Orthorhombic SnPSe from first principles

SnPSe was built from ZrPSe (Immm) by replacing Zr by Sn.

r2SCAN: meta-GGA DFT, gave the structure
HSE06: hybrid DFT, relaxed for itself
PBEsol: plane-wave DFT, relaxed for itself
PET-OMat-S: machine-learned potential, relaxed for itself

Computing times, on virtual CPUs of a shared AMD EPYC server
Method | k-points | One run
r2SCAN | 11×11×11 | 3.2 min on 1 CPU
PBEsol | 11×11×11 | 90 s on 1 CPU
r2SCAN+SOC | 11×11×11 | 92 s on 6 CPUs
HSE06 | 10×10×10 | 47 s on 16 CPUs
PET-OMat-S | n/a | under 1 s on 1 CPU
One run is the wall time to compute the 6-atom cell from scratch, at fixed geometry with those k-points, plus any analysis of its bands, orbitals and charges, which differs between methods.

A machine-learned potential finds that this structure, once disturbed, distorts and gains at least 129 meV per atom. The formation energy's elemental references include orthorhombic P.

Property | r2SCAN | HSE06 | PBEsol | PET-OMat-S
Band gap (eV) | 0.23 | 0.62 | 0.00 | n/a
Formation energy (eV/atom) | 0.017 | 0.056 | 0.030 | 0.018
Volume per atom (Å³) | 28.60 | 29.31 | 24.36 | 28.97
Harmonic-mean electron mass (m_e) | n/a | 0.381 | n/a | n/a
Harmonic-mean hole mass (m_e) | n/a | 0.62 | n/a | n/a
Highest TO phonon at Γ (cm⁻¹) | 741 | n/a | 614 | 698

At 0 K, r2SCAN finds it unstable, with imaginary vibration at the zone centre (down to 73i cm⁻¹).

The crystal is orthorhombic (Immm). Its primitive cell in JSON:
{"lattice_angstrom": [[-4.1293, 0.0, 0.0], [0.0, 5.7041, 0.0], [2.0646, -2.852, -7.2849]], "species": ["P", "P", "Se", "Se", "Sn", "Sn"], "fractional": [[0.0, 0.1679, 0.0], [0.0, 0.8321, 0.0], [0.2828, 0.7828, 0.5656], [0.7172, 0.2172, 0.4344], [0.6601, 0.6601, 0.3201], [0.3399, 0.3399, 0.6799]]}

Sn has 4 Se at 2.73 to 2.97 Å.